Cubic ErMnFe4 from first principles

This crystal was derived from YMnCo4 (F-43m) by replacing Y by Er, then replacing Co by Fe.

The DFT code relaxed the cell in PBEsol, with the DFT code's soft PAW datasets, plane waves to 420 eV, Gaussian smearing of 0.1 eV. That geometry also served for the hybrid HSE06. A copy was also relaxed with the machine-learned potential PET-OMat-S.

Computing times, on virtual CPUs of a shared Intel Xeon server
Method | k-points | One run
PBEsol | 9×9×9 | 1.8 min on 2 CPUs
HSE06 | 7×7×7 | 2.8 min on 8 CPUs
PET-OMat-S | n/a | under 1 s on 1 CPU
PBEsol+DMFT (w2dynamics) | 16×16×16 | not given
One run is the wall time to compute the 6-atom cell from scratch, at fixed geometry with those k-points, plus any analysis of its bands, orbitals and charges, which differs between methods. DMFT's k-points and times are for primitive cells, which can have fewer atoms, and one run covers its bands and all the iterations of its loop.

The formation energy's elemental references include antiferromagnetic fcc Mn. PBEsol: Without U the 4f levels lie too near the Fermi level. HSE06: An open 4f shell can settle in one of several states, which need not be the lowest. HSE06 tends to make a metal's bands too wide and its moments too large, so a GGA is often nearer to measurement. Bulk ErMnFe4 was computed with parallel spins. At its relaxed geometry under PBEsol, the lower of two antiparallel starts ends about 25 meV per magnetic atom higher, and no other order was tried.

data_ErMnFe4
_symmetry_space_group_name_H-M 'F-43m'
_symmetry_Int_Tables_number 216
_cell_length_a 6.806
_cell_length_b 6.806
_cell_length_c 6.806
_cell_angle_alpha 90
_cell_angle_beta 90
_cell_angle_gamma 90
loop_
_atom_site_label
_atom_site_fract_x
_atom_site_fract_y
_atom_site_fract_z
Mn1 0.25 0.25 0.25
Fe1 0.1241 0.1241 0.6241
Er1 0 0 0

Property | Method and value
Formation energy (eV/atom) | PBEsol gives 0.096, PET-OMat-S gives 0.018
Spin moment per atom (μB) | PBEsol gives 2.10, HSE06 gives 2.83
Volume per atom (Å³) | PBEsol gives 13.14, PET-OMat-S gives 13.85
Bulk modulus (GPa) | PET-OMat-S gives 85

It has no band gap in PBEsol, and the states at the Fermi level are mainly Fe d and Er f. It has none in HSE06 either. Dynamical mean-field theory (PBEsol+DMFT in w2dynamics; U = 6.6 eV and J = 0.82 eV on Fe d; U = 6 eV and J = 0.76 eV on Mn d; no 4f states) describes the paramagnet at 600 K. Such results depend on U and J. The paramagnet is a metal whose carriers scatter off the localised d electrons of Mn, so no mass enhancement is given. It has unscreened d moments of up to 3.6 μB.

At 0 K, PET-OMat-S finds no imaginary vibration in a supercell of 48 atoms. In PBEsol it is unstable against its elements.